Computed properties of MoWB2O8 (P-4)

MoWB2O8 was derived from CrBO4 (I-4) by replacing Cr by W, then making a 1 + 1 superlattice of W and Mo (001) planes.

How was it computed?
The geometry is from r2SCAN (VASP, 520 eV cutoff) under symmetry constraints. Values from PBEsol (Quantum ESPRESSO) and the machine-learned potential SevenNet-l3i5 follow a separate relaxation.

Computing times, on virtual CPUs of a shared Intel Xeon server
Method | k-points | One run
r2SCAN (VASP) | 5×5×5 | not given
r2SCAN (GPAW) | 5×5×5 | 3.6 min on 8 CPUs
PBEsol (Quantum ESPRESSO) | 5×5×5 | not given
OFR2 (VASP) | 5×5×5 | not given
rSCAN (VASP) | 5×5×5 | not given
HSE06 (VASP) | 6×6×6 | not given
SevenNet-l3i5 | n/a | under 1 s on 1 CPU
PBEsol+DMFT (w2dynamics) | 8×8×6 | not given
One run is the wall time to compute the 12-atom cell from scratch, at fixed geometry with those k-points, plus any analysis of its bands, orbitals and charges, which differs between methods. HSE06 (VASP) takes its exact exchange from every second k-point along each axis. DMFT's k-points and times are for primitive cells, which can have fewer atoms, and one run covers its bands and all the iterations of its loop.

The cell's proportions changed by 44% as it relaxed. Under r2SCAN, the cell relaxed in another spin state than its last run found. The relaxed state has a net moment of 1.7 μB per cell, against 2.0, and lies 0.014 eV per cell higher. The last r2SCAN run on this cell left a force of 0.14 eV/Å, so it isn't at rest in the electronic state that this run found. r2SCAN tends to overstate a metal's moments. r2SCAN often misses the gap of magnetic compounds like this one. The density of states is a broadened average over interpolated bands, and can be 20% or more from the value at the Fermi level itself. The spins were started parallel, and another order may lie lower.

Where are the atoms?
The crystal is tetragonal (P-4). Its primitive cell in POSCAR format:
MoWB2O8
1.0
4.8072 0 0
0 4.8072 0
0 0 7.5554
B O Mo W
2 8 1 1
Direct
0.5 0 0.2411
0 0.5 0.7589
0.7124 0.1372 0.1458
0.2178 0.6283 0.6333
0.6283 0.7822 0.3667
0.1372 0.2876 0.8542
0.2876 0.8628 0.1458
0.7822 0.3717 0.6333
0.3717 0.2178 0.3667
0.8628 0.7124 0.8542
0 0 0
0.5 0.5 0.5

What does the calculation predict?
Property | r2SCAN | PBEsol | SevenNet-l3i5
Formation energy (eV/atom) | −2.089 | −1.964 | n/a
Spin moment per atom (μB) | 0.17 | 0.12 | n/a
Volume per atom (Å³) | 14.55 | 14.56 | 15.80
Bulk modulus (GPa) | n/a | n/a | 17
Density of states within 0.4 eV of E_F (states/eV per atom) | 0.24 | 0.39 | n/a

It has no band gap in r2SCAN, and the states at the Fermi level are mainly Mo d, W d and O p. Dynamical mean-field theory (PBEsol+DMFT in w2dynamics; U = 3.7 eV and J = 0.53 eV on Mo d; a static U of 8 eV on O p) describes the paramagnet at 600 K. Such results depend on U and J, and a gap is typically 0.6 eV off. The paramagnet is an insulator, whose states are 69% Mo d just below the gap and 3% just above. It has a gap of about 0.6 eV and unscreened d moments of up to 1.7 μB.

What is known of its stability?
At 0 K, SevenNet-l3i5 finds no imaginary vibration in a supercell of 48 atoms.